Relaxed structures: VNiSi

Films of VNiSi with (110) faces were cut to different thicknesses. Each has the bulk's composition, and bare surfaces. Indices refer to the conventional cell of the ordered crystal (F-43m). The in-plane lattice was held at the bulk's, and all atoms relaxed.

The (110) surface of VNiSi (F-43m), 7.8 Å film, relaxed in PBE (Quantum ESPRESSO):
12
Lattice="5.4834 0 0 0 3.8773 0 0 0 18.8139" pbc="T T F"
Si 1.322 0 6.43
V 4.158 0 6.557
Ni 2.761 1.939 6.602
V 1.355 1.939 8.404
Si 4.119 1.939 8.425
Ni 5.477 0 8.481
Ni 2.735 1.939 10.333
Si 1.378 0 10.389
V 4.096 0 10.41
Ni 0.02 0 12.212
V 1.416 1.939 12.257
Si 4.063 1.939 12.384

The (110) surface of VNiSi (F-43m), 9.7 Å film, relaxed in PBE (Quantum ESPRESSO):
15
Lattice="5.4834 0 0 0 3.8773 0 0 0 20.7518" pbc="T T F"
Si 1.317 0 6.434
V 4.153 0 6.572
Ni 2.76 1.939 6.608
V 1.366 1.939 8.41
Si 4.126 1.939 8.43
Ni 5.48 0 8.478
Si 1.374 0 10.376
V 4.088 0 10.376
Ni 2.744 1.939 10.376
Ni 5.48 0 12.274
V 1.366 1.939 12.341
Si 4.126 1.939 12.322
Ni 2.76 1.939 14.143
V 4.153 0 14.18
Si 1.317 0 14.318
